Hf4CN2 (Cmme)

Hf4CN2 was derived from Hf4CN2 (I-4m2; itself made from Hf4N3 by substitution) by rearranging the C and N atoms into a pattern of space group Cmme.

Method
PBEsol: plane-wave DFT (VASP), gave the structure
PET-OMat-S: machine-learned potential, relaxed for itself

Computing times, on virtual CPUs of a shared server
Method | k-points | One run
PBEsol (VASP) | 7×7×6 | 2.4 min on 4 CPUs
PET-OMat-S | n/a | under 1 s on 1 CPU
One run is the wall time to compute the 14-atom cell from scratch, at fixed geometry with those k-points, plus any analysis of its bands, orbitals and charges, which differs between methods.

The density of states is a broadened average over interpolated bands, and can be 20% or more from the value at the Fermi level itself. The formation energy's elemental references include diamond-cubic C.

Structure
data_Hf4CN2
_symmetry_space_group_name_H-M 'Cmme'
_symmetry_Int_Tables_number 67
_cell_length_a 6.39
_cell_length_b 9.093
_cell_length_c 6.388
_cell_angle_alpha 90
_cell_angle_beta 90
_cell_angle_gamma 90
loop_
_atom_site_label
_atom_site_fract_x
_atom_site_fract_y
_atom_site_fract_z
C1 0.25 0 0
N1 0.25 0 0.5
N2 0 0.25 0.2521
Hf1 0 0.0117 0.2489
Hf2 0.25 0.25 0.5
Hf3 0.25 0.25 0

Stability
At 0 K, PET-OMat-S finds no imaginary vibration at the zone centre. In PBEsol another ordering, of space group I4/mmm, lies 21 meV/atom lower.

Properties
Property | PBEsol | PET-OMat-S
Formation energy (eV/atom) | −1.433 | −1.364
Volume per atom (Å³) | 13.26 | 13.58
Bulk modulus (GPa) | n/a | 213
Density of states within 0.4 eV of E_F (states/eV per atom) | 0.47 | n/a

It has no band gap in PBEsol, and the states at the Fermi level are mainly Hf d.